Relaxed structures: Na3Sb

In Na3Sb, one Sb atom in 6 was replaced by Ge, Sn or Bi. All runs used one cell of 24 atoms, in which the atoms and the lattice relaxed.

Ge substituting for Sb in Na3Sb (P63/mmc), 1 in 6, spin-polarized, relaxed in r2SCAN (VASP):
{"group": "P-62m", "cell": {"a": 9.174, "c": 9.505}, "sites": [["Ge", "1a", 0, 0, 0], ["Na", "2e", 0, 0, 0.3273], ["Na", "3f", 0, 0.6749, 0], ["Na", "3g", 0, 0.6697, 0.5], ["Na", "4h", "1/3", "2/3", 0.3339], ["Na", "6i", 0, 0.3308, 0.1688], ["Sb", "2c", "1/3", "2/3", 0], ["Sb", "3g", 0, 0.3358, 0.5]]}

Ge substituting for Sb in Na3Sb (P63/mmc), 1 in 6, spin-polarized, relaxed in PBEsol (VASP):
{"group": "P-62m", "cell": {"a": 9.161, "c": 9.48}, "sites": [["Ge", "1a", 0, 0, 0], ["Na", "2e", 0, 0, 0.3263], ["Na", "3f", 0, 0.6749, 0], ["Na", "3g", 0, 0.6699, 0.5], ["Na", "4h", "1/3", "2/3", 0.334], ["Na", "6i", 0, 0.3326, 0.1692], ["Sb", "2c", "1/3", "2/3", 0], ["Sb", "3g", 0, 0.3362, 0.5]]}

Sn substituting for Sb in Na3Sb (P63/mmc), 1 in 6, spin-polarized, relaxed in r2SCAN (VASP):
{"group": "P-62m", "cell": {"a": 9.237, "c": 9.567}, "sites": [["Na", "2e", 0, 0, 0.3334], ["Na", "3f", 0, 0.6643, 0], ["Na", "3g", 0, 0.6682, 0.5], ["Na", "4h", "1/3", "2/3", 0.3333], ["Na", "6i", 0, 0.3307, 0.1699], ["Sb", "2c", "1/3", "2/3", 0], ["Sb", "3g", 0, 0.3357, 0.5], ["Sn", "1a", 0, 0, 0]]}

Sn substituting for Sb in Na3Sb (P63/mmc), 1 in 6, spin-polarized, relaxed in PBEsol (VASP):
{"group": "P-62m", "cell": {"a": 9.221, "c": 9.543}, "sites": [["Na", "2e", 0, 0, 0.3334], ["Na", "3f", 0, 0.665, 0], ["Na", "3g", 0, 0.669, 0.5], ["Na", "4h", "1/3", "2/3", 0.3337], ["Na", "6i", 0, 0.3322, 0.1705], ["Sb", "2c", "1/3", "2/3", 0], ["Sb", "3g", 0, 0.3363, 0.5], ["Sn", "1a", 0, 0, 0]]}

Bi substituting for Sb in Na3Sb (P63/mmc), 1 in 6, relaxed in r2SCAN (VASP):
{"group": "P-62m", "cell": {"a": 9.255, "c": 9.505}, "sites": [["Bi", "1a", 0, 0, 0], ["Na", "2e", 0, 0, 0.334], ["Na", "3f", 0, 0.6648, 0], ["Na", "3g", 0, 0.6671, 0.5], ["Na", "4h", "1/3", "2/3", 0.3333], ["Na", "6i", 0, 0.3361, 0.1678], ["Sb", "2c", "1/3", "2/3", 0], ["Sb", "3g", 0, 0.3339, 0.5]]}

Bi substituting for Sb in Na3Sb (P63/mmc), 1 in 6, relaxed in PBEsol (VASP):
{"group": "P-62m", "cell": {"a": 9.236, "c": 9.488}, "sites": [["Bi", "1a", 0, 0, 0], ["Na", "2e", 0, 0, 0.3348], ["Na", "3f", 0, 0.6639, 0], ["Na", "3g", 0, 0.6667, 0.5], ["Na", "4h", "1/3", "2/3", 0.3326], ["Na", "6i", 0, 0.3347, 0.1682], ["Sb", "2c", "1/3", "2/3", 0], ["Sb", "3g", 0, 0.3337, 0.5]]}
